Relaxed structures: CdZn5S6

One point defect at a time was put into CdZn5S6: S vacancy (site 2 of 6); S vacancy (site 5 of 6); Zn vacancy (site 4 of 5). The perfect cell has 24 atoms. Its lattice was held, and the atoms relaxed.

CdZn5S6 (Cm), relaxed in r2SCAN:
{"group": "Cm", "cell": {"a": 20.152, "b": 3.851, "c": 6.332, "beta": 90.09}, "sites": [["Cd", "2a", 0.446, 0, 0.0032], ["S", "2a", 0.0633, 0.5, 0.8696], ["S", "2a", 0.1118, 0, 0.3712], ["S", "2a", 0.2221, 0, 0.8703], ["S", "2a", 0.2766, 0.5, 0.371], ["S", "2a", 0.3801, 0.5, 0.8652], ["S", "2a", 0.4455, 0, 0.401], ["Zn", "2a", 0.0582, 0.5, 0.5001], ["Zn", "2a", 0.1145, 0, 0], ["Zn", "2a", 0.222, 0, 0.4982], ["Zn", "2a", 0.2738, 0.5, 0.0003], ["Zn", "2a", 0.3864, 0.5, 0.5]]}

CdZn5S6 (Cm), relaxed in PBEsol:
{"group": "Cm", "cell": {"a": 20.004, "b": 3.826, "c": 6.291, "beta": 90.08}, "sites": [["Cd", "2a", 0.4459, 0, 0.0034], ["S", "2a", 0.0631, 0.5, 0.8697], ["S", "2a", 0.1118, 0, 0.3714], ["S", "2a", 0.2221, 0, 0.8703], ["S", "2a", 0.2766, 0.5, 0.3712], ["S", "2a", 0.3803, 0.5, 0.8651], ["S", "2a", 0.4455, 0, 0.4002], ["Zn", "2a", 0.0581, 0.5, 0.5001], ["Zn", "2a", 0.1143, 0, 0.0003], ["Zn", "2a", 0.222, 0, 0.4984], ["Zn", "2a", 0.2738, 0.5, 0.0006], ["Zn", "2a", 0.3865, 0.5, 0.4994]]}

A neutral S vacancy (site 2 of 6) in CdZn5S6 (Cm), 24-atom cell, relaxed in r2SCAN:
23
Lattice="-0.0051 -3.8511 6.3316 0.0051 -3.8511 -6.3316 10.076 1.9255 -0.0081" pbc="T T T"
Zn 2.28 -3.824 -3.218
Zn 5.619 -1.926 -3.172
Zn 8.983 -3.854 -2.831
S 1.159 -5.809 -2.537
S 4.513 -3.846 -2.38
S 1.121 -1.951 -2.431
S 7.858 -1.908 -2.394
Zn 7.657 -5.563 -0.124
Cd 1.264 -5.838 0.017
Zn 4.56 -3.776 -0.008
Zn 4.475 -0.082 -0.019
Zn 8.104 -1.601 0.074
Cd 0.34 -2.085 0.219
S 8.88 -3.836 0.749
S 5.575 -5.807 0.782
S 2.384 -3.765 0.808
S 5.783 -1.876 0.758
S 2.295 -0.245 0.805
Zn 2.288 -3.938 3.114
Zn 9.03 -3.911 3.078
Zn 5.583 -1.912 3.102
S 4.511 -3.847 3.944
S 7.843 -1.968 3.914

A neutral S vacancy (site 2 of 6) in CdZn5S6 (Cm), 24-atom cell, relaxed in PBEsol:
23
Lattice="-0.0045 -3.8258 6.2907 0.0045 -3.8258 -6.2907 10.002 1.9129 -0.0072" pbc="T T T"
Zn 2.26 -3.79 -3.192
Zn 5.567 -1.918 -3.165
Zn 8.91 -3.826 -2.75
S 1.155 -5.76 -2.511
S 4.476 -3.823 -2.361
S 1.107 -1.926 -2.409
S 7.795 -1.872 -2.383
Zn 7.728 -5.719 -0.067
Cd 1.256 -5.769 0.027
Zn 4.537 -3.769 -0.004
Zn 7.994 -1.616 0.033
Zn 4.44 -0.069 -0.016
Cd 0.309 -2.002 0.188
S 8.808 -3.811 0.715
S 5.568 -5.778 0.769
S 2.347 -3.694 0.792
S 5.726 -1.865 0.76
S 2.264 -0.226 0.799
Zn 8.966 -3.861 3.027
Zn 2.265 -3.898 3.088
Zn 5.547 -1.902 3.097
S 4.472 -3.826 3.917
S 7.789 -1.969 3.891

A neutral S vacancy (site 5 of 6) in CdZn5S6 (Cm), 24-atom cell, relaxed in r2SCAN:
23
Lattice="-0.0051 -3.8511 6.3316 0.0051 -3.8511 -6.3316 10.076 1.9255 -0.0081" pbc="T T T"
Zn 2.492 -4.282 -3.352
Zn 8.921 -3.813 -3.238
Zn 5.615 -1.924 -3.123
S 1.067 -5.789 -2.415
S 4.494 -3.867 -2.301
S 7.847 -1.917 -2.298
Cd 1.013 -1.761 -0.993
Zn 4.528 -0.009 0.03
Zn 7.795 -5.762 0.1
Cd 1.131 -5.712 0.139
Zn 4.448 -3.857 0.112
Zn 7.82 -1.897 0.087
S 5.609 -1.932 0.85
S 2.33 -0.122 0.753
S 8.942 0.028 0.761
S 5.578 -5.779 0.854
S 2.279 -3.653 0.868
S 8.833 -3.833 0.983
Zn 2.191 -3.89 3.2
Zn 5.626 -1.951 3.21
Zn 8.965 -3.795 3.336
S 4.455 -3.87 3.996
S 7.828 -1.856 4.046

A neutral S vacancy (site 5 of 6) in CdZn5S6 (Cm), 24-atom cell, relaxed in PBEsol:
23
Lattice="-0.0045 -3.8258 6.2907 0.0045 -3.8258 -6.2907 10.002 1.9129 -0.0072" pbc="T T T"
Zn 2.46 -4.239 -3.321
Zn 8.857 -3.789 -3.219
Zn 5.576 -1.911 -3.103
S 1.055 -5.756 -2.388
S 4.464 -3.84 -2.284
S 7.793 -1.904 -2.284
Cd 1.005 -1.755 -0.979
Zn 4.494 -0.009 0.028
Cd 1.131 -5.675 0.144
Zn 7.741 -5.721 0.097
Zn 4.411 -3.832 0.109
Zn 7.768 -1.888 0.084
S 2.305 -0.133 0.741
S 8.888 0.028 0.747
S 5.536 -5.741 0.847
S 5.569 -1.921 0.842
S 2.25 -3.613 0.857
S 8.776 -3.808 0.981
Zn 2.168 -3.871 3.184
Zn 5.58 -1.939 3.187
Zn 8.913 -3.769 3.322
S 4.418 -3.848 3.968
S 7.771 -1.843 4.019

A neutral Zn vacancy (site 4 of 5) in CdZn5S6 (Cm), 24-atom cell, spin-polarized, relaxed in r2SCAN:
23
Lattice="-0.0051 -3.8511 6.3316 0.0051 -3.8511 -6.3316 10.076 1.9255 -0.0081" pbc="T T T"
S 2.424 -3.859 -5.47
Zn 8.866 -3.816 -3.172
Zn 2.31 -3.867 -3.148
S 1.074 -5.778 -2.541
S 1.119 -1.924 -2.549
S 7.855 -1.923 -2.351
S 4.471 -3.968 -2.319
Zn 7.786 -1.928 -0.055
Cd 1.092 -5.778 -0.019
Zn 7.726 -5.774 -0.009
Zn 4.581 -3.89 0.001
Cd 1.076 -1.923 -0.03
Zn 4.582 0.042 0.003
S 5.601 -5.775 0.833
S 8.802 -3.856 0.817
S 5.607 -1.925 0.786
S 8.793 0.004 0.814
S 2.417 -3.841 0.857
Zn 5.634 -1.929 3.134
Zn 8.889 -3.888 3.164
Zn 2.305 -3.835 3.175
S 4.461 -3.736 4.013
S 7.84 -1.93 3.963

A neutral Zn vacancy (site 4 of 5) in CdZn5S6 (Cm), 24-atom cell, spin-polarized, relaxed in PBEsol (doubtful):
23
Lattice="-0.0045 -3.8258 6.2907 0.0045 -3.8258 -6.2907 10.002 1.9129 -0.0072" pbc="T T T"
S 2.405 -3.833 -5.436
Zn 2.325 -3.835 -3.114
Zn 8.808 -3.787 -3.132
S 1.089 -5.74 -2.516
S 1.107 -1.91 -2.532
S 4.483 -3.832 -2.341
S 7.771 -1.912 -2.331
Cd 1.082 -5.74 -0.014
Zn 7.66 -5.74 -0.01
Zn 4.547 -3.869 -0.044
Cd 1.068 -1.91 -0.033
Zn 7.717 -1.916 -0.045
Zn 4.547 0.043 -0.042
S 5.545 -5.738 0.833
S 2.399 -3.816 0.848
S 8.733 -3.834 0.82
S 5.548 -1.913 0.803
S 8.729 0.004 0.82
Zn 8.814 -3.867 3.16
Zn 2.321 -3.816 3.167
Zn 5.526 -1.912 3.158
S 7.763 -1.916 3.937
S 4.473 -3.814 3.953
